Relaxed structures: LiYTi2O6

A uniaxial stress strained LiYTi2O6 along [11-20]. Positive strain is tensile. The atoms and the rest of the lattice relaxed, so that the only stress is the imposed one.

LiYTi2O6 (R3), -0.5% uniaxial strain along [11-20], relaxed in HSE06 (VASP):
10
Lattice="2.6323 -4.5128 -1.5314 0.0081 -4.5034 3.0491 -2.616 -4.5033 -1.5313" pbc="T T T"
O -0.457 -7.969 -1.507
O 1.112 -5.722 -1.222
O -1.578 -5.71 -0.358
Ti 0.016 -13.387 -0.01
Li 0.007 -9.486 -0.009
Ti 0.011 -6.573 0.005
Y -0.001 -2.974 -0.003
O 1.535 -7.972 0.326
O -1.028 -7.962 1.148
O 0.514 -5.713 1.556

LiYTi2O6 (R3), -0.5% uniaxial strain along [11-20], relaxed in PBEsol (VASP):
10
Lattice="2.6303 -4.4932 -1.53 0.0059 -4.4857 3.048 -2.6175 -4.4859 -1.5294" pbc="T T T"
O -0.462 -7.927 -1.5
O 1.103 -5.692 -1.239
O -1.595 -5.683 -0.344
Ti 0.012 -13.335 -0.008
Li 0.005 -9.48 -0.004
Ti 0.009 -6.55 0.004
Y -0.001 -2.967 -0.003
O 1.53 -7.93 0.321
O -1.025 -7.924 1.149
O 0.527 -5.684 1.562

LiYTi2O6 (R3), -0.5% uniaxial strain along [11-20], relaxed in r2SCAN (VASP):
10
Lattice="2.6387 -4.5116 -1.5337 0.0056 -4.5055 3.0591 -2.627 -4.5048 -1.5334" pbc="T T T"
O -0.463 -7.965 -1.501
O 1.102 -5.713 -1.24
O -1.599 -5.705 -0.338
Ti 0.011 -13.398 -0.005
Li 0.006 -9.492 -0.007
Ti 0.008 -6.579 0.005
Y -0.002 -2.991 -0.002
O 1.532 -7.968 0.327
O -1.032 -7.962 1.153
O 0.53 -5.708 1.566

LiYTi2O6 (R3), +0.5% uniaxial strain along [11-20], relaxed in HSE06 (VASP):
10
Lattice="2.6403 -4.4891 -1.5135 -0.0102 -4.5008 3.0439 -2.6608 -4.5012 -1.5136" pbc="T T T"
O -0.497 -7.949 -1.47
O 1.088 -5.693 -1.194
O -1.626 -5.708 -0.339
Ti -0.02 -13.356 0.013
Li -0.005 -9.467 0.003
Ti -0.014 -6.56 -0.003
Y 0 -2.97 0.004
O 1.517 -7.946 0.343
O -1.083 -7.957 1.167
O 0.474 -5.706 1.568

LiYTi2O6 (R3), +0.5% uniaxial strain along [11-20], relaxed in PBEsol (VASP):
10
Lattice="2.6426 -4.473 -1.5166 -0.0083 -4.4806 3.0413 -2.658 -4.4823 -1.5159" pbc="T T T"
O -0.498 -7.91 -1.472
O 1.09 -5.667 -1.217
O -1.633 -5.679 -0.333
Ti -0.016 -13.303 0.006
Li -0.003 -9.461 0.003
Ti -0.011 -6.537 -0.006
Y 0 -2.963 0.003
O 1.517 -7.906 0.333
O -1.072 -7.913 1.163
O 0.495 -5.675 1.567

LiYTi2O6 (R3), +0.5% uniaxial strain along [11-20], relaxed in r2SCAN (VASP):
10
Lattice="2.6525 -4.493 -1.5217 -0.0072 -4.5002 3.0519 -2.6661 -4.5012 -1.5212" pbc="T T T"
O -0.494 -7.949 -1.477
O 1.093 -5.691 -1.221
O -1.633 -5.702 -0.332
Ti -0.013 -13.368 0.006
Li -0.009 -9.472 0.004
Ti -0.009 -6.566 -0.005
Y 0.001 -2.988 0.003
O 1.524 -7.945 0.336
O -1.074 -7.953 1.165
O 0.501 -5.698 1.568

LiYTi2O6 (R3), +1% uniaxial strain along [11-20], relaxed in HSE06 (VASP):
10
Lattice="2.6323 -4.4752 -1.5094 -0.037 -4.5036 3.0376 -2.6952 -4.5148 -1.5029" pbc="T T T"
O -0.542 -7.952 -1.456
O 1.046 -5.678 -1.186
O -1.679 -5.725 -0.333
Ti -0.071 -13.358 0.022
Li 0.001 -9.462 0.009
Ti -0.042 -6.561 -0.014
Y -0.008 -2.971 0.008
O 1.477 -7.936 0.341
O -1.142 -7.972 1.176
O 0.416 -5.712 1.57

LiYTi2O6 (R3), +1% uniaxial strain along [11-20], relaxed in PBEsol (VASP):
10
Lattice="2.6458 -4.4625 -1.512 -0.0202 -4.4788 3.0369 -2.6812 -4.4845 -1.5092" pbc="T T T"
O -0.521 -7.906 -1.46
O 1.076 -5.654 -1.209
O -1.66 -5.682 -0.329
Ti -0.037 -13.292 0.012
Li -0.005 -9.452 0.006
Ti -0.024 -6.532 -0.013
Y -0.001 -2.961 0.006
O 1.504 -7.895 0.335
O -1.103 -7.912 1.17
O 0.469 -5.672 1.568

LiYTi2O6 (R3), +1% uniaxial strain along [11-20], relaxed in r2SCAN (VASP):
10
Lattice="2.652 -4.4801 -1.5179 -0.0238 -4.4977 3.0459 -2.6931 -4.5058 -1.514" pbc="T T T"
O -0.525 -7.942 -1.467
O 1.067 -5.673 -1.215
O -1.671 -5.706 -0.327
Ti -0.045 -13.355 0.011
Li 0.004 -9.471 0.01
Ti -0.028 -6.562 -0.015
Y -0.003 -2.986 0.005
O 1.5 -7.93 0.335
O -1.115 -7.952 1.17
O 0.463 -5.695 1.568

LiYTi2O6 (R3), +1% uniaxial strain along [11-20], other dimensions held, relaxed in HSE06 (VASP):
10
Lattice="2.6637 -4.501 -1.5227 0 -4.501 3.0453 -2.6637 -4.501 -1.5227" pbc="T T T"
O -0.484 -7.962 -1.486
O 1.116 -5.71 -1.202
O -1.61 -5.712 -0.359
Ti 0.004 -13.363 -0.002
Li 0.01 -9.471 0
Ti -0.001 -6.565 -0.01
Y 0.007 -2.969 0.001
O 1.545 -7.957 0.336
O -1.07 -7.961 1.162
O 0.482 -5.709 1.559

LiYTi2O6 (R3), +1% uniaxial strain along [11-20], other dimensions held, relaxed in PBEsol (VASP):
10
Lattice="2.6635 -4.4831 -1.5225 0 -4.4831 3.0451 -2.6635 -4.4831 -1.5225" pbc="T T T"
O -0.49 -7.923 -1.481
O 1.114 -5.682 -1.218
O -1.622 -5.683 -0.348
Ti 0.005 -13.312 -0.002
Li 0.013 -9.464 -0.001
Ti -0.001 -6.543 -0.01
Y 0.006 -2.962 0.002
O 1.541 -7.917 0.33
O -1.064 -7.919 1.164
O 0.497 -5.68 1.563

LiYTi2O6 (R3), +1% uniaxial strain along [11-20], other dimensions held, relaxed in r2SCAN (VASP):
10
Lattice="2.6726 -4.499 -1.5277 0 -4.499 3.0554 -2.6726 -4.499 -1.5277" pbc="T T T"
O -0.487 -7.955 -1.486
O 1.114 -5.7 -1.222
O -1.624 -5.702 -0.346
Ti 0.005 -13.367 -0.002
Li 0.002 -9.47 0.001
Ti -0.001 -6.567 -0.01
Y 0.007 -2.986 0.002
O 1.547 -7.949 0.334
O -1.067 -7.953 1.164
O 0.504 -5.698 1.565
